K2BaSb3O9 (P-3m1)

K2BaSb3O9 was derived from Cs2BaSb3O9 (P-3m1; itself made from K2BaBi3O9 by substitution) by replacing Cs by K.

Method
We optimised the atoms and lattice with plane-wave PBEsol in VASP, keeping the symmetry. For comparison we relaxed it with the machine-learned potential SevenNet-l3i5.

Computing times, on virtual CPUs of a shared server
Method | k-points | One run
PBEsol (VASP) | 6×6×5 | 3.7 min on 2 CPUs
SevenNet-l3i5 | n/a | under 1 s on 1 CPU
One run is the wall time to compute the 15-atom cell from scratch, at fixed geometry with those k-points, plus any analysis of its bands, orbitals and charges, which differs between methods.

The density of states is a broadened average over interpolated bands, and can be 20% or more from the value at the Fermi level itself.

Structure
Trigonal, P-3m1 (No. 164), with a = 5.755 Å, c = 7.056 Å
O 6i (0.1640, 0.3281, 0.329), 3e (0, 1/2, 0)
Sb 1b (0, 0, 1/2), 2d (1/3, 2/3, 0.171)
K 2d (2/3, 1/3, 0.336)
Ba 1a (0, 0, 0)

Properties
Method | Formation energy (eV/atom) | Volume per atom (Å³) | Bulk modulus (GPa) | Density of states within 0.4 eV of E_F (states/eV per atom)
PBEsol | −1.834 | 13.49 | n/a | 0.05
SevenNet-l3i5 | −1.714 | 13.97 | 129 | n/a

It has no band gap in PBEsol, and the states at the Fermi level are mainly O p and Sb s.

Stability
At 0 K, SevenNet-l3i5 finds no imaginary vibration in a supercell of 60 atoms.